Relaxed structures: Pd5InAs

One point defect at a time was put into Pd5InAs: In-on-As antisite; In vacancy. The perfect cell has 28 atoms. Its lattice was held, and the atoms relaxed.

A neutral In-on-As antisite in Pd5InAs (P4/mmm), 28-atom cell, relaxed in PBE (VASP):
{"group": "I4/mmm", "cell": {"a": 8.102, "c": 14.167}, "sites": [["As", "2b", 0, 0, 0.5], ["As", "4c", 0, 0.5, 0], ["In", "2a", 0, 0, 0], ["In", "8f", 0.25, 0.25, 0.25], ["Pd", "4d", 0, 0.5, 0.25], ["Pd", "4e", 0, 0, 0.2479], ["Pd", "16n", 0, 0.2478, 0.3944], ["Pd", "16n", 0, 0.2591, 0.1112]]}

A neutral In vacancy in Pd5InAs (P4/mmm), 28-atom cell, relaxed in PBE (VASP):
{"group": "I4/mmm", "cell": {"a": 8.102, "c": 14.167}, "sites": [["As", "8f", 0.25, 0.25, 0.25], ["In", "2a", 0, 0, 0], ["In", "4c", 0, 0.5, 0], ["Pd", "8h", 0.2457, 0.2457, 0.5], ["Pd", "16n", 0, 0.2477, 0.3556], ["Pd", "16n", 0, 0.2509, 0.1432]]}
